Computed properties of Li3Ta2BiO9 (P-3m1)

This crystal was built from K3Ta2BiO9 (P-3m1) by replacing K by Li.

Method
HSE06: hybrid DFT (our DFT code), gave the structure
r2SCAN: meta-GGA DFT (our DFT code), relaxed for itself
MACE-MPA-0: machine-learned potential, relaxed for itself

Computing times, on virtual CPUs of a shared AMD EPYC server
Method | k-points | One run
HSE06 (our DFT code) | 6×6×4 | 45 s on 4 CPUs
HSE06 (VASP) | 3×3×2 | not given
r2SCAN (our DFT code) | 6×6×4 | 25 s on 1 CPU
SCAN+rVV10 (VASP) | 6×6×4 | not given
SCAN (VASP) | 6×6×4 | not given
HSE12 (VASP) | 3×3×2 | not given
MACE-MPA-0 | n/a | under 1 s on 1 CPU
One run is the wall time to compute the 15-atom cell from scratch, at fixed geometry with those k-points, plus any analysis of its bands, orbitals and charges, which differs between methods. Semilocal runs correct the energies, forces and stresses of HSE06 (VASP) for a coarse k-mesh, and a single run's time leaves them out.

An atom moved by 0.9 Å as the cell relaxed, so its bonds may not be those that it was built with. A machine-learned potential finds that this structure, once disturbed, distorts and gains at least 111 meV per atom. Spin-orbit coupling is left out of the properties listed below, though the crystal holds Bi.

Structure
data_Li3Ta2BiO9
_symmetry_space_group_name_H-M 'P-3m1'
_symmetry_Int_Tables_number 164
_cell_length_a 5.549
_cell_length_b 5.549
_cell_length_c 7.08
_cell_angle_alpha 90
_cell_angle_beta 90
_cell_angle_gamma 120
loop_
_atom_site_label
_atom_site_fract_x
_atom_site_fract_y
_atom_site_fract_z
O1 0 0.5 0
O2 0.3314 0.1657 0.3207
Li1 0 0 0
Li2 0.3333 0.6667 0.2022
Ta1 0.6667 0.3333 0.1771
Bi1 0 0 0.5

Properties
Band gap (eV): HSE06 gives 3.56, r2SCAN gives 2.31
Formation energy (eV/atom): HSE06 gives −2.072, r2SCAN gives −2.208, MACE-MPA-0 gives −2.201
Volume per atom (Å³): HSE06 gives 12.58, r2SCAN gives 12.70, MACE-MPA-0 gives 13.30
Harmonic-mean electron mass (m_e): r2SCAN gives 0.520
Harmonic-mean hole mass (m_e): r2SCAN gives 1.67
Highest TO phonon at Γ (cm⁻¹): MACE-MPA-0 gives 883

In HSE06 the gap is indirect; the valence edge is mainly O p; the conduction edge is mainly Bi s, O p and Ta d.

Stability
At 0 K, PBEsol in our DFT code finds it unstable, with imaginary vibration at the zone centre (down to 193i cm⁻¹).